Relaxed structures: BaSrCa8

Films of BaSrCa8 with (110) faces were cut to different thicknesses. Each has the bulk's composition, and bare surfaces. The in-plane lattice was held at the bulk's, and all atoms relaxed.

The (110) surface of BaSrCa8 (P4/m), 6.2 Å film, relaxed in PBEsol:
10
Lattice="12.4055 0 0 0 5.6214 0 0 0 18.0188" pbc="T T F"
Ca 7.665 0 6.527
Ca 1.482 2.811 6.609
Ca 10.014 2.811 7.82
Ca 3.774 0 7.874
Sr 0 0 9.009
Ba 6.203 2.811 9.009
Ca 8.632 0 10.145
Ca 2.391 2.811 10.199
Ca 10.923 2.811 11.41
Ca 4.741 0 11.491

The (110) surface of BaSrCa8 (P4/m), 12.4 Å film, relaxed in PBEsol:
20
Lattice="12.4055 0 0 0 5.6214 0 0 0 24.2216" pbc="T T F"
Ca 7.672 0 6.595
Ca 1.452 2.811 6.635
Ca 9.996 2.811 7.842
Ca 3.744 0 7.884
Sr 12.393 0 8.949
Ba 6.195 2.811 8.977
Ca 8.691 0 10.286
Ca 2.433 2.811 10.295
Ca 11.119 2.811 11.474
Ca 4.933 0 11.552
Ca 1.27 0 12.67
Ca 7.49 2.811 12.748
Ca 9.917 0 13.936
Ca 3.77 2.811 13.926
Ba 0.008 2.811 15.244
Sr 6.215 0 15.272
Ca 2.459 0 16.338
Ca 8.612 2.811 16.379
Ca 10.936 0 17.627
Ca 4.751 2.811 17.587

The (110) surface of BaSrCa8 (P4/m), 18.6 Å film, relaxed in PBEsol:
30
Lattice="12.4055 0 0 0 5.6214 0 0 0 30.4244" pbc="T T F"
Ca 7.81 0 6.565
Ca 1.584 2.811 6.598
Ca 3.887 0 7.834
Ca 10.141 2.811 7.81
Sr 0.132 0 8.933
Ba 6.343 2.811 8.961
Ca 8.819 0 10.269
Ca 2.553 2.811 10.266
Ca 5.019 0 11.509
Ca 11.209 2.811 11.453
Ca 1.338 0 12.678
Ca 7.557 2.811 12.756
Ca 9.927 0 13.94
Ca 3.78 2.811 13.911
Sr 6.203 0 15.212
Ba 0 2.811 15.212
Ca 2.478 0 16.484
Ca 8.626 2.811 16.513
Ca 11.067 0 17.747
Ca 4.849 2.811 17.668
Ca 7.387 0 18.915
Ca 1.196 2.811 18.972
Ca 3.587 0 20.156
Ca 9.853 2.811 20.158
Sr 12.274 0 21.491
Ba 6.062 2.811 21.463
Ca 8.518 0 22.591
Ca 2.264 2.811 22.614
Ca 10.821 2.811 23.827
Ca 4.595 0 23.86
